Relaxed structures: Ta2NbN3

In Ta2NbN3, every Nb atom was replaced by V, Mo or W. Each began in the structure of Ta2NbN3, and the atoms and the lattice relaxed within its symmetry.

Ta2NbN3 (P-6m2), relaxed in r2SCAN:
{"group": "P-6m2", "cell": {"a": 2.942, "c": 8.648}, "sites": [["N", "1e", "2/3", "1/3", 0], ["N", "2i", "2/3", "1/3", 0.3319], ["Nb", "1b", 0, 0, 0.5], ["Ta", "2g", 0, 0, 0.1668]]}

Ta2VN3 (P-6m2), held on the lattice of Ta2NbN3, relaxed in r2SCAN:
{"group": "P-6m2", "cell": {"a": 2.942, "c": 8.648}, "sites": [["N", "1e", "2/3", "1/3", 0], ["N", "2i", "2/3", "1/3", 0.3429], ["Ta", "2g", 0, 0, 0.1728], ["V", "1b", 0, 0, 0.5]]}
